Tetragonal Th2NiSnN2As2 from first principles

Th2NiSnN2As2 was derived from ThFeNAs (P4/nmm) by replacing 50% of the Fe by Sn in an ordered pattern, then replacing Fe by Ni.

Method
VASP relaxed the cell in r2SCAN, with PBE PAW potentials (N, Ni, As, Sn_d, Th), a 520 eV cutoff, Gaussian smearing of 0.1 eV. A copy was also relaxed with PBEsol (VASP).

Computing times, on virtual CPUs of a shared AMD EPYC server
Method | k-points | One run
r2SCAN (VASP) | 9×9×4 | 2.9 min on 8 CPUs
PBEsol (VASP) | 9×9×4 | 3.3 min on 2 CPUs
rSCAN (VASP) | 9×9×4 | 2.2 min on 8 CPUs
HSE12s (VASP) | 5×5×2 | 6.7 min on 16 CPUs
HSE06 (VASP) | 8×8×4 | 18 min on 16 CPUs
One run is the wall time to compute the 8-atom cell from scratch, at fixed geometry with those k-points, plus any analysis of its bands, orbitals and charges, which differs between methods. HSE06 (VASP) takes its exact exchange from every second k-point along each axis.

A machine-learned potential finds that this structure, once disturbed, distorts and gains at least 48 meV per atom. The properties listed below are for a state with no moment on Ni. Optical values are for the mean permittivity over polarisations, from direct transitions, broadened by 0.1 eV or more, and lack excitons, local fields and phonons. They have a k-mesh of their own (14×14×6), which can leave them a few per cent off. In tests on known crystals, the index and extinction at 193 nm were typically 0.1 off, and at times 0.6.

Properties
Formation energy (eV/atom): r2SCAN gives −1.134, PBEsol gives −1.044
Volume per atom (Å³): r2SCAN gives 19.08, PBEsol gives 18.34
Reflectance at 589 nm (%): r2SCAN gives 41.1, PBEsol gives 44.3
Refractive index at 589 nm: r2SCAN gives 4.14, PBEsol gives 4.26
Extinction coefficient at 193 nm: r2SCAN gives 2.46, PBEsol gives 2.46

It has no band gap in r2SCAN, and the states at the Fermi level are mainly Ni d and As p. It has none in HSE06 either.

Stability
At 0 K, the machine-learned potential MACE-MPA-0 finds it unstable, with imaginary vibration at the zone centre (down to 80i cm⁻¹).

Structure
data_Th2NiSnN2As2
_symmetry_space_group_name_H-M 'P-4m2'
_symmetry_Int_Tables_number 115
_cell_length_a 4.047
_cell_length_b 4.047
_cell_length_c 9.322
_cell_angle_alpha 90
_cell_angle_beta 90
_cell_angle_gamma 90
loop_
_atom_site_label
_atom_site_fract_x
_atom_site_fract_y
_atom_site_fract_z
N1 0 0 0.5
N2 0.5 0.5 0.5
Sn1 0 0 0
Ni1 0.5 0.5 0
As1 0.5 0 0.1862
Th1 0 0.5 0.3738